Crystal record: PdAu2Zn (I-4m2)

PdAu2Zn was built from NiAu2Zn (I-4m2) by replacing Ni by Pd.

The geometry is from r2SCAN (our DFT code, 500 eV cutoff) under symmetry constraints. Values from the hybrid HSE06 (our DFT code) follow a separate relaxation.

Computing times, on virtual CPUs of a shared AMD EPYC server
Method | k-points | One run
r2SCAN (our DFT code) | 12×12×12 | 65 s on 1 CPU
r2SCAN+rVV10 (VASP) | 12×12×12 | not given
HSE06 (our DFT code) | 10×10×10 | 42 s on 8 CPUs
HSEsol (our DFT code) | 10×10×10 | 42 s on 8 CPUs
PBEsol+DMFT (w2dynamics) | 16×16×16 | not given
One run is the wall time to compute the 4-atom cell from scratch, at fixed geometry with those k-points, plus any analysis of its bands, orbitals and charges, which differs between methods. DMFT's k-points and times are for primitive cells, which can have fewer atoms, and one run covers its bands and all the iterations of its loop.

The plasma energy is the unscreened one, from the bands' slopes on the Fermi surface, which was sampled on a fine grid of its own, and not on the k-mesh. It is not the plasmon's energy, which is shifted by transitions between bands. Among metals that have been measured, Drude fits to optical data mostly come within 10% of such values for simple and noble metals. They are up to about 40% lower for transition metals and their compounds, and lower still for strongly correlated ones. The mean over directions is a root mean square. Spin-orbit coupling can matter with Au: in tests on metals with 5d elements, it lowered the plasma energy by 5% typically and 17% at most. The resistivity is only the part that phonons cause in a perfect, ordered crystal, by the Boltzmann equation with harmonic phonons and no thermal expansion. In tests, half of 74 compounds measured 1.1 to 2 times r2SCAN's value, or 1.2 to 2.1 times PBEsol's, in part from their defects. A quarter measured more, carbides often several times as much, and a few about a third less than was computed. Spin-orbit coupling is left out, and can matter with Au: in tests with Ta, W, Re, Ir and Pt, leaving it out put the resistivity 4 to 36% low. The mean over directions is the inverse of the mean conductivity, and is near a polycrystal's value. HSE06 tends to make a metal's bands too wide and its moments too large, so a GGA is often nearer to measurement.

Property | r2SCAN | HSE06
Formation energy (eV/atom) | −0.277 | −0.339
Volume per atom (Å³) | 15.87 | 16.01
Resistivity from phonons at 300 K (mean over directions), in μΩ cm | 5.10 | n/a
Drude plasma energy (mean over directions), in eV | 7.22 | n/a

It has no band gap in r2SCAN. It has none in HSE06 or HSEsol either. Dynamical mean-field theory (PBEsol+DMFT in w2dynamics; U = 5.1 eV and J = 0.7 eV on Pd d) describes the paramagnet at 600 K. Such results depend on U and J. The paramagnet is a Fermi liquid. It has a mass enhancement of 1.0 and no large unscreened d moment.

At 0 K, r2SCAN finds no imaginary vibration in a supercell of 500 atoms.

The crystal is tetragonal, I-4m2 (No. 119), with a = 4.019 Å, c = 7.860 Å. Its sites are Pd 2a (0, 0, 0); Zn 2c (0, 1/2, 1/4); Au 2b (0, 0, 1/2), 2d (1/2, 0, 1/4).